Crystal record: AgInI4 (P2/m)

The starting structure is that of PbI2 (P-3m1), with Pb replaced by equal parts of Ag and In in one ordered arrangement.

Method
We optimised the atoms and lattice with plane-wave PBE+D3(BJ) in VASP, keeping the symmetry. We then ran the hybrid HSE06@PBE (GPAW) on the result. For comparison we relaxed it with the machine-learned potential PET-OMAD-S+D3(BJ).

Computing times, on virtual CPUs of a shared server
Method | k-points | One run
PBE+D3(BJ) (VASP) | 4×6×4 | not given
r2SCAN (VASP) | 4×6×4 | not given
HSE06@PBE (GPAW) | 2×4×2 | 82 s on 2 CPUs
PET-OMAD-S+D3(BJ) | n/a | under 1 s on 1 CPU
One run is the wall time to compute the 6-atom cell from scratch, at fixed geometry with those k-points, plus any analysis of its bands, orbitals and charges, which differs between methods.

Spin-orbit coupling is left out of the properties listed below, though the crystal holds I. The formation energy's elemental references include the I2 molecule.

Properties
Property | PBE+D3(BJ) | HSE06@PBE | PET-OMAD-S+D3(BJ)
Band gap (eV) | 0.53 | 1.31 | n/a
Formation energy (eV/atom) | −0.671 | n/a | −0.697
Volume per atom (Å³) | 34.67 | n/a | 31.37
Bulk modulus (GPa) | 17 | n/a | 25
Harmonic-mean hole mass (m_e) | 0.83 | n/a | n/a

In PBE+D3(BJ) the gap is indirect; the valence edge is mainly I p and Ag d; the conduction edge is mainly I p and In s.

Stability
At 0 K, PBE+D3(BJ) finds no imaginary vibration at the zone centre.

Structure
The crystal is monoclinic (P2/m). Its primitive cell in POSCAR format:
AgInI4
1.0
6.7115 0 -0.0147
0 4.2372 0
-0.0164 0 7.3154
Ag In I
1 1 4
Direct
0 0 0
0 0.5 0.5
0.253 0.5 0.8211
0.7419 0 0.6644
0.2581 0 0.3356
0.747 0.5 0.1789

In has 6 I at 2.89 to 2.99 Å; Ag has 6 I at 3.00 to 3.02 Å.